Computed properties of HfZr4O10 (I4/m)

The starting structure is that of ZrO2 (Fm-3m), with 1/5 of the Zr replaced by Hf in one ordered arrangement.

The DFT code relaxed the cell in PBE, with the DFT code's soft PAW datasets, plane waves to 420 eV, Gaussian smearing of 0.02 eV. That geometry also served for the hybrid HSE06. A copy was also relaxed with the machine-learned potential SevenNet-l3i5.

Computing times, on virtual CPUs of a shared Intel Xeon (Granite Rapids) server
Method | k-points | One run
PBE | 5×5×5 | 66 s on 1 CPU
r2SCAN | 5×5×5 | 36 s on 1 CPU
HSE06 | 3×3×3 | 3.8 min on 1 CPU
SevenNet-l3i5 | n/a | 1.3 s on 1 CPU
One run is the wall time to compute the 15-atom cell from scratch, at fixed geometry with those k-points, plus any analysis of its bands, orbitals and charges, which differs between methods.

The HSE06 k-mesh misses a band edge, which was reached by a step of 0.12 eV along the PBE bands.

The crystal is tetragonal (I4/m). Its primitive cell in extended XYZ format, in Å:
15
Lattice="2.5561 -4.0416 -4.0416 2.5561 4.0416 4.0416 -2.5561 -4.0416 4.0416" pbc="T T T"
O 1.278 -4.042 0
O 1.281 -4.849 2.43
O -1.281 -4.849 2.43
O 1.275 -1.612 0.807
O 3.838 -1.612 0.807
O -1.281 -2.43 3.234
O 1.281 -2.43 3.234
O 3.838 0.807 1.612
O 1.275 0.807 1.612
O 1.278 0 4.042
Zr 0 -1.618 4.85
Zr 2.556 -2.424 -0.809
Zr 0 -3.233 1.618
Zr 2.556 -0.809 2.424
Hf 0 0 0

At 0 K, PBE finds no imaginary vibration at the zone centre.

Property | PBE | HSE06 | SevenNet-l3i5
Band gap (eV) | 3.37 | 4.99 | n/a
Formation energy (eV/atom) | −3.354 | n/a | −3.315
Volume per atom (Å³) | 11.13 | n/a | 11.28
Bulk modulus (GPa) | 238 | n/a | 235
Harmonic-mean electron mass (m_e) | 0.862 | n/a | n/a

In PBE the gap is indirect; the valence edge is mainly O p; the conduction edge is mainly Zr d.